Hf6Mn3PdRh2 (Immm)

This crystal was derived from Hf2MnRh (Fm-3m) by replacing 33.3% of the Rh by Pd in an ordered pattern.

How was it computed?
Our DFT code relaxed the cell in r2SCAN, with our DFT code's soft PAW datasets, plane waves to 500 eV, Gaussian smearing of 0.1 eV. A copy was also relaxed with the hybrid HSE06 (our DFT code) and PBEsol (our DFT code).

Computing times, on virtual CPUs of a shared AMD EPYC server
Method | k-points | One run
r2SCAN (our DFT code) | 8×8×8 | 2.2 min on 2 CPUs
PBEsol (our DFT code) | 8×8×8 | 86 s on 2 CPUs
r2SCAN-L (VASP) | 8×8×8 | not given
r2SCAN+rVV10 (our DFT code) | 8×8×8 | 2.1 min on 4 CPUs
HSE06 (our DFT code) | 8×8×8 | 99 s on 16 CPUs
HISS (our DFT code) | 8×8×8 | 2.7 min on 16 CPUs
One run is the wall time to compute the 12-atom cell from scratch, at fixed geometry with those k-points, plus any analysis of its bands, orbitals and charges, which differs between methods.

The properties listed below are for a state with no moment on Mn. The formation energy's elemental references include antiferromagnetic fcc Mn. HSE06 tends to make a metal's bands too wide and its moments too large, so a GGA is often nearer to measurement. The density of states is a broadened average over interpolated bands, and can be 20% or more from the value at the Fermi level itself.

Where are the atoms?
The crystal is orthorhombic (Immm). Its primitive cell in fractional coordinates:
a, b, c = 4.534, 6.415, 7.859 Å; α, β, γ = 114.09°, 106.77°, 90°
Mn 0 0 0
Mn 0.333 0.333 0.6659
Mn 0.667 0.667 0.3341
Pd 0 0.5 0
Rh 0.3335 0.8335 0.6669
Rh 0.6665 0.1665 0.3331
Hf 0.5 0.7533 0
Hf 0.8323 0.0808 0.6645
Hf 0.1677 0.4163 0.3355
Hf 0.5 0.2467 0
Hf 0.8323 0.5837 0.6645
Hf 0.1677 0.9192 0.3355

What does the calculation predict?
Property | r2SCAN | HSE06 | PBEsol
Formation energy (eV/atom) | −0.413 | −0.209 | −0.478
Volume per atom (Å³) | 16.50 | 16.64 | 16.12
Bulk modulus (GPa) | n/a | n/a | 186
Density of states within 0.4 eV of E_F (states/eV per atom) | 0.56 | 0.46 | 0.61
Shear modulus (GPa) | n/a | n/a | 70

It has no band gap in r2SCAN. It has none in HSE06 or HISS either. The machine-learned potential SevenNet-l3i5 disagrees on the shear modulus, giving 13 GPa.

What is known of its stability?
At 0 K, r2SCAN finds no imaginary vibration at the zone centre. Its r2SCAN energy of mixing from Hf2MnRh and Hf2MnPd in the Fm-3m structure is +5 meV/atom.